Relaxed structures: FeS

A uniaxial stress strained a sheet of FeS in its plane, at right angles to a shortest lattice vector. Positive strain is tensile. The atoms and the rest of the lattice relaxed, so that the only stress is the imposed one.

A sheet of FeS, -1.5% uniaxial strain in its plane, at right angles to a shortest lattice vector, relaxed in PBEsol (GPAW):
4
Lattice="0 3.5891 0 -3.5009 0 0 0 0 15.7062" pbc="T T F"
S -1.75 0 6.627
Fe -1.75 1.795 7.831
Fe 0 0 7.875
S 0 1.795 9.079

A sheet of FeS, -0.75% uniaxial strain in its plane, at right angles to a shortest lattice vector, relaxed in PBEsol (GPAW):
4
Lattice="0 3.5723 0 -3.5276 0 0 0 0 15.7062" pbc="T T F"
S -1.764 0 6.63
Fe -1.764 1.786 7.842
Fe 0 0 7.864
S 0 1.786 9.076

A sheet of FeS, +0.75% uniaxial strain in its plane, at right angles to a shortest lattice vector, relaxed in PBEsol (GPAW):
4
Lattice="0 3.5356 0 -3.5809 0 0 0 0 15.7062" pbc="T T F"
S -1.79 0 6.634
Fe 0 0 7.842
Fe -1.79 1.768 7.864
S 0 1.768 9.072

A sheet of FeS, +1.5% uniaxial strain in its plane, at right angles to a shortest lattice vector, relaxed in PBEsol (GPAW):
4
Lattice="0 3.5189 0 -3.6075 0 0 0 0 15.7062" pbc="T T F"
S -1.804 0 6.637
Fe 0 0 7.831
Fe -1.804 1.759 7.875
S 0 1.759 9.069

A sheet of FeS, +1.5% uniaxial strain in its plane, at right angles to a shortest lattice vector, other dimensions held, relaxed in PBEsol (GPAW):
4
Lattice="0 3.5542 0 -3.6075 0 0 0 0 15.7062" pbc="T T F"
S -1.804 0 6.646
Fe 0 0 7.84
Fe -1.804 1.777 7.866
S 0 1.777 9.06
